Relaxed structures: Pb3STe2

In Pb3STe2, a fraction x of the Te atoms was replaced by Se. Every composition used one cell of 12 atoms with 4 of these sites, and the atoms and the lattice relaxed.

Pb3STe2 (C2/m), relaxed in PBEsol:
{"group": "C2/m", "cell": {"a": 7.666, "b": 4.427, "c": 10.829, "beta": 90.0}, "sites": [["Pb", "2a", 0, 0, 0], ["Pb", "4i", 0.1668, 0.5, 0.6434], ["S", "2c", 0, 0, 0.5], ["Te", "4i", 0.1667, 0.5, 0.1779]]}

Pb3STe2 (C2/m), relaxed in r2SCAN:
{"group": "C2/m", "cell": {"a": 7.773, "b": 4.488, "c": 10.974, "beta": 90.01}, "sites": [["Pb", "2b", 0, 0.5, 0], ["Pb", "4i", 0.1668, 0, 0.3557], ["S", "2d", 0, 0.5, 0.5], ["Te", "4i", 0.1667, 0, 0.8224]]}

Pb3STe2 (C2/m), relaxed in HISS:
{"group": "C2/m", "cell": {"a": 7.73, "b": 4.462, "c": 10.933, "beta": 90.0}, "sites": [["Pb", "2d", 0, 0.5, 0.5], ["Pb", "4i", 0.1662, 0, 0.1448], ["S", "2b", 0, 0.5, 0], ["Te", "4i", 0.1667, 0, 0.6771]]}

Pb6S2Te3Se (Cm), relaxed in PBEsol:
{"group": "Cm", "cell": {"a": 22.769, "b": 4.387, "c": 7.596, "beta": 109.46}, "sites": [["Pb", "2a", 0.1345, 0, 0.8254], ["Pb", "2a", 0.1374, 0.5, 0.3086], ["Pb", "2a", 0.3047, 0.5, 0.1635], ["Pb", "2a", 0.3091, 0, 0.6459], ["Pb", "2a", 0.4871, 0.5, 0.0075], ["Pb", "2a", 0.4907, 0, 0.4992], ["S", "2a", 0.06, 0.5, 0.9089], ["S", "2a", 0.0644, 0, 0.409], ["Se", "2a", 0.221, 0, 0.234], ["Te", "2a", 0.2224, 0.5, 0.7366], ["Te", "2a", 0.3945, 0, 0.0766], ["Te", "2a", 0.4012, 0.5, 0.5799]]}

Pb6S2Te3Se (Cm), relaxed in r2SCAN:
{"group": "Cm", "cell": {"a": 23.073, "b": 4.446, "c": 7.736, "beta": 109.54}, "sites": [["Pb", "2a", 0.1363, 0.5, 0.3143], ["Pb", "2a", 0.1366, 0, 0.8387], ["Pb", "2a", 0.3037, 0.5, 0.1648], ["Pb", "2a", 0.3107, 0, 0.6563], ["Pb", "2a", 0.4863, 0.5, 0.0115], ["Pb", "2a", 0.4909, 0, 0.5082], ["S", "2a", 0.0607, 0.5, 0.9032], ["S", "2a", 0.0632, 0, 0.3958], ["Se", "2a", 0.2209, 0, 0.227], ["Te", "2a", 0.2225, 0.5, 0.7307], ["Te", "2a", 0.3947, 0, 0.0727], ["Te", "2a", 0.4006, 0.5, 0.5719]]}

Pb6S2Te3Se (Cm), relaxed in HISS:
{"group": "Cm", "cell": {"a": 22.983, "b": 4.421, "c": 7.732, "beta": 109.61}, "sites": [["Pb", "2a", 0.028, 0, 0.0004], ["Pb", "2a", 0.0324, 0.5, 0.51], ["Pb", "2a", 0.1778, 0.5, 0.9963], ["Pb", "2a", 0.1792, 0, 0.473], ["Pb", "2a", 0.3455, 0.5, 0.4834], ["Pb", "2a", 0.3528, 0, 0.0035], ["S", "2a", 0.1031, 0.5, 0.2637], ["S", "2a", 0.1051, 0, 0.7783], ["Se", "2a", 0.2633, 0, 0.2606], ["Te", "2a", 0.2648, 0.5, 0.759], ["Te", "2a", 0.4367, 0, 0.7608], ["Te", "2a", 0.4423, 0.5, 0.274]]}

Pb3STeSe (C2/m), relaxed in r2SCAN:
{"group": "C2/m", "cell": {"a": 22.852, "b": 4.407, "c": 7.637, "beta": 109.47}, "sites": [["Pb", "2b", 0, 0.5, 0], ["Pb", "2c", 0, 0, 0.5], ["Pb", "4i", 0.1711, 0, 0.3526], ["Pb", "4i", 0.1775, 0.5, 0.8297], ["S", "4i", 0.2462, 0.5, 0.2503], ["Se", "4i", 0.085, 0.5, 0.4203], ["Te", "4i", 0.0896, 0, 0.9212]]}

Pb3STeSe (C2/m), relaxed in HISS:
{"group": "C2/m", "cell": {"a": 22.763, "b": 4.385, "c": 7.602, "beta": 109.47}, "sites": [["Pb", "2b", 0, 0.5, 0], ["Pb", "2c", 0, 0, 0.5], ["Pb", "4i", 0.1711, 0.5, 0.8516], ["Pb", "4i", 0.1773, 0, 0.3302], ["S", "4i", 0.2465, 0, 0.75], ["Se", "4i", 0.085, 0, 0.9201], ["Te", "4i", 0.0893, 0.5, 0.4211]]}

Pb6S2TeSe3 (Cm), relaxed in PBEsol:
{"group": "Cm", "cell": {"a": 22.374, "b": 4.309, "c": 7.457, "beta": 109.41}, "sites": [["Pb", "2a", 0.1379, 0, 0.8237], ["Pb", "2a", 0.1413, 0.5, 0.3166], ["Pb", "2a", 0.3049, 0, 0.6619], ["Pb", "2a", 0.3091, 0.5, 0.146], ["Pb", "2a", 0.4835, 0.5, 0.007], ["Pb", "2a", 0.4869, 0, 0.4917], ["S", "2a", 0.0596, 0.5, 0.9084], ["S", "2a", 0.0648, 0, 0.4111], ["Se", "2a", 0.2204, 0.5, 0.7357], ["Se", "2a", 0.2265, 0, 0.2394], ["Se", "2a", 0.3963, 0, 0.0773], ["Te", "2a", 0.3957, 0.5, 0.5764]]}

Pb6S2TeSe3 (Cm), relaxed in r2SCAN:
{"group": "Cm", "cell": {"a": 22.651, "b": 4.363, "c": 7.561, "beta": 109.42}, "sites": [["Pb", "2a", 0.1484, 0, 0.8549], ["Pb", "2a", 0.1541, 0.5, 0.3441], ["Pb", "2a", 0.3168, 0, 0.6865], ["Pb", "2a", 0.3202, 0.5, 0.1814], ["Pb", "2a", 0.4726, 0, 0.5147], ["Pb", "2a", 0.4742, 0.5, 0.9959], ["S", "2a", 0.3934, 0.5, 0.5858], ["S", "2a", 0.3974, 0, 0.0854], ["Se", "2a", 0.0612, 0.5, 0.9185], ["Se", "2a", 0.2314, 0.5, 0.7575], ["Se", "2a", 0.237, 0, 0.2599], ["Te", "2a", 0.0622, 0, 0.4204]]}

Pb6S2TeSe3 (Cm), relaxed in HISS:
{"group": "Cm", "cell": {"a": 22.568, "b": 4.342, "c": 7.537, "beta": 109.42}, "sites": [["Pb", "2a", 0.1377, 0, 0.8154], ["Pb", "2a", 0.141, 0.5, 0.3117], ["Pb", "2a", 0.3034, 0, 0.6527], ["Pb", "2a", 0.3097, 0.5, 0.1448], ["Pb", "2a", 0.4839, 0.5, 0.0021], ["Pb", "2a", 0.4845, 0, 0.4819], ["S", "2a", 0.061, 0.5, 0.9179], ["S", "2a", 0.0646, 0, 0.4162], ["Se", "2a", 0.2215, 0.5, 0.7424], ["Se", "2a", 0.2269, 0, 0.2447], ["Se", "2a", 0.3971, 0, 0.0839], ["Te", "2a", 0.3958, 0.5, 0.5812]]}

Pb3SSe2 (C2/m), relaxed in PBEsol:
{"group": "C2/m", "cell": {"a": 7.392, "b": 4.268, "c": 10.452, "beta": 90.01}, "sites": [["Pb", "2d", 0, 0.5, 0.5], ["Pb", "4i", 0.1667, 0, 0.158], ["S", "2b", 0, 0.5, 0], ["Se", "4i", 0.1667, 0, 0.6708]]}

Pb3SSe2 (started in C2/m), relaxed in r2SCAN:
{"group": "P-3m1", "cell": {"a": 4.32, "c": 10.581}, "sites": [["Pb", "1b", 0, 0, 0.5], ["Pb", "2d", "1/3", "2/3", 0.8416], ["S", "1a", 0, 0, 0], ["Se", "2d", "1/3", "2/3", 0.3293]]}

Pb3SSe2 (C2/m), relaxed in HISS:
{"group": "C2/m", "cell": {"a": 7.451, "b": 4.302, "c": 10.54, "beta": 90.01}, "sites": [["Pb", "2b", 0, 0.5, 0], ["Pb", "4i", 0.1666, 0, 0.3415], ["S", "2d", 0, 0.5, 0.5], ["Se", "4i", 0.1667, 0, 0.8295]]}
